Relaxed structures: Ga6PSb5

One point defect at a time was put into Ga6PSb5: Sb vacancy (site 1 of 5); Sb vacancy (site 2 of 5). The perfect cell has 36 atoms. Its lattice was held, and the atoms relaxed.

A neutral Sb vacancy (site 1 of 5) in Ga6PSb5 (P3m1), 36-atom cell, spin-polarized, relaxed in r2SCAN:
{"group": "P31m", "cell": {"a": 7.355, "c": 21.026}, "sites": [["Ga", "1a", 0, 0, 0.1616], ["Ga", "1a", 0, 0, 0.4973], ["Ga", "1a", 0, 0, 0.86], ["Ga", "2b", "1/3", "2/3", 0.1586], ["Ga", "2b", "1/3", "2/3", 0.507], ["Ga", "2b", "1/3", "2/3", 0.8359], ["Ga", "3c", 0, 0.2697, 0.6775], ["Ga", "3c", 0, 0.3319, 0.9868], ["Ga", "3c", 0, 0.3375, 0.3316], ["P", "3c", 0, 0.3317, 0.8724], ["Sb", "1a", 0, 0, 0.0341], ["Sb", "1a", 0, 0, 0.3719], ["Sb", "2b", "1/3", "2/3", 0.0316], ["Sb", "2b", "1/3", "2/3", 0.3784], ["Sb", "2b", "1/3", "2/3", 0.7102], ["Sb", "3c", 0, 0.3246, 0.5492], ["Sb", "3c", 0, 0.3359, 0.2042]]}

A neutral Sb vacancy (site 1 of 5) in Ga6PSb5 (P3m1), 36-atom cell, spin-polarized, relaxed in PBEsol (doubtful):
{"group": "P31m", "cell": {"a": 7.326, "c": 20.95}, "sites": [["Ga", "1a", 0, 0, 0.161], ["Ga", "1a", 0, 0, 0.497], ["Ga", "1a", 0, 0, 0.8583], ["Ga", "2b", "1/3", "2/3", 0.1574], ["Ga", "2b", "1/3", "2/3", 0.5093], ["Ga", "2b", "1/3", "2/3", 0.834], ["Ga", "3c", 0, 0.2558, 0.6813], ["Ga", "3c", 0, 0.3312, 0.985], ["Ga", "3c", 0, 0.3391, 0.3317], ["P", "3c", 0, 0.3322, 0.8705], ["Sb", "1a", 0, 0, 0.0334], ["Sb", "1a", 0, 0, 0.3717], ["Sb", "2b", "1/3", "2/3", 0.0304], ["Sb", "2b", "1/3", "2/3", 0.3801], ["Sb", "2b", "1/3", "2/3", 0.7079], ["Sb", "3c", 0, 0.3222, 0.552], ["Sb", "3c", 0, 0.3366, 0.2042]]}

A neutral Sb vacancy (site 1 of 5) in Ga6PSb5 (P3m1), 36-atom cell, spin-polarized, relaxed in r2SCAN+rVV10:
{"group": "P31m", "cell": {"a": 7.32, "c": 20.945}, "sites": [["Ga", "1a", 0, 0, 0.1613], ["Ga", "1a", 0, 0, 0.4971], ["Ga", "1a", 0, 0, 0.8579], ["Ga", "2b", "1/3", "2/3", 0.1578], ["Ga", "2b", "1/3", "2/3", 0.5083], ["Ga", "2b", "1/3", "2/3", 0.8349], ["Ga", "3c", 0, 0.2613, 0.6796], ["Ga", "3c", 0, 0.3313, 0.9859], ["Ga", "3c", 0, 0.3384, 0.3316], ["P", "3c", 0, 0.3319, 0.8714], ["Sb", "1a", 0, 0, 0.034], ["Sb", "1a", 0, 0, 0.3719], ["Sb", "2b", "1/3", "2/3", 0.031], ["Sb", "2b", "1/3", "2/3", 0.3794], ["Sb", "2b", "1/3", "2/3", 0.7091], ["Sb", "3c", 0, 0.3232, 0.5506], ["Sb", "3c", 0, 0.3363, 0.2043]]}

A neutral Sb vacancy (site 2 of 5) in Ga6PSb5 (P3m1), 36-atom cell, relaxed in r2SCAN:
35
Lattice="6.3693 -3.6773 0 6.3693 3.6773 0 0 0 21.0261" pbc="T T T"
Ga 2.134 -1.17 0.201
Ga 10.577 -1.17 0.201
Ga 6.356 -1.22 0.268
P 10.587 -1.236 2.612
P 8.494 2.441 2.612
P 6.356 -1.265 2.66
Ga 2.122 1.187 3.348
Ga 6.356 1.203 3.291
Ga 10.59 1.187 3.348
Sb 6.356 1.115 5.976
Sb 2.136 1.096 6.062
Sb 10.575 1.096 6.062
Ga 6.356 -1.34 6.931
Ga 4.279 2.308 7.044
Ga 8.433 2.308 7.044
Sb 6.356 -1.446 9.586
Sb 4.341 2.156 9.732
Sb 8.371 2.156 9.732
Ga 2.123 1.001 10.552
Ga 10.589 1.001 10.552
Ga 6.356 0.818 11.035
Sb 4.022 -2.238 13.167
Sb 8.69 -2.238 13.167
Ga 6.356 -0.756 13.322
Ga 4.938 2.735 14.077
Ga 7.774 2.735 14.077
Sb 6.356 -0.962 16.365
Sb 2.053 -1.105 16.699
Sb 10.659 -1.105 16.699
Ga 4.317 -2.258 17.49
Ga 8.395 -2.258 17.49
Ga 6.356 1.305 17.719
Sb 4.253 -2.386 20.21
Sb 8.459 -2.386 20.21
Sb 6.356 1.248 20.352

A neutral Sb vacancy (site 2 of 5) in Ga6PSb5 (P3m1), 36-atom cell, relaxed in PBEsol:
35
Lattice="6.3448 -3.6631 0 6.3448 3.6631 0 0 0 20.9499" pbc="T T T"
Ga 2.133 -1.17 0.195
Ga 10.53 -1.17 0.195
Ga 6.331 -1.232 0.263
P 10.543 -1.227 2.605
P 8.465 2.436 2.605
P 6.331 -1.26 2.654
Ga 2.113 1.187 3.332
Ga 6.331 1.203 3.256
Ga 10.55 1.187 3.332
Sb 6.331 1.123 5.942
Sb 2.129 1.106 6.049
Sb 10.534 1.106 6.049
Ga 6.331 -1.313 6.926
Ga 4.271 2.312 7.032
Ga 8.392 2.312 7.032
Sb 6.331 -1.371 9.584
Sb 4.346 2.164 9.715
Sb 8.317 2.164 9.715
Ga 2.112 1.025 10.521
Ga 10.55 1.025 10.521
Ga 6.331 0.862 11.12
Sb 3.986 -2.234 13.136
Sb 8.677 -2.234 13.136
Ga 6.331 -0.768 13.363
Ga 4.928 2.675 13.96
Ga 7.735 2.675 13.96
Sb 6.331 -0.971 16.291
Sb 2.038 -1.13 16.593
Sb 10.625 -1.13 16.593
Ga 4.292 -2.278 17.394
Ga 8.371 -2.278 17.394
Ga 6.331 1.287 17.654
Sb 4.236 -2.387 20.112
Sb 8.426 -2.387 20.112
Sb 6.331 1.234 20.281

A neutral Sb vacancy (site 2 of 5) in Ga6PSb5 (P3m1), 36-atom cell, relaxed in r2SCAN+rVV10:
35
Lattice="6.3397 -3.6602 0 6.3397 3.6602 0 0 0 20.945" pbc="T T T"
Ga 2.128 -1.161 0.193
Ga 10.525 -1.161 0.193
Ga 6.326 -1.218 0.264
P 6.326 -1.26 2.65
P 10.536 -1.229 2.599
P 8.456 2.431 2.599
Ga 2.113 1.182 3.343
Ga 6.326 1.2 3.277
Ga 10.54 1.182 3.343
Sb 2.128 1.094 6.047
Sb 6.326 1.113 5.951
Sb 10.525 1.094 6.047
Ga 6.326 -1.327 6.915
Ga 4.263 2.3 7.029
Ga 8.39 2.3 7.029
Sb 6.326 -1.427 9.56
Sb 4.328 2.143 9.705
Sb 8.325 2.143 9.705
Ga 2.112 0.997 10.518
Ga 10.541 0.997 10.518
Ga 6.326 0.819 11.033
Sb 3.999 -2.231 13.124
Sb 8.653 -2.231 13.124
Ga 6.326 -0.741 13.302
Ga 4.915 2.695 13.994
Ga 7.738 2.695 13.994
Sb 6.326 -0.95 16.289
Sb 2.04 -1.102 16.615
Sb 10.612 -1.102 16.615
Ga 4.294 -2.249 17.405
Ga 8.359 -2.249 17.405
Ga 6.326 1.303 17.65
Sb 4.234 -2.373 20.116
Sb 8.418 -2.373 20.116
Sb 6.326 1.242 20.272
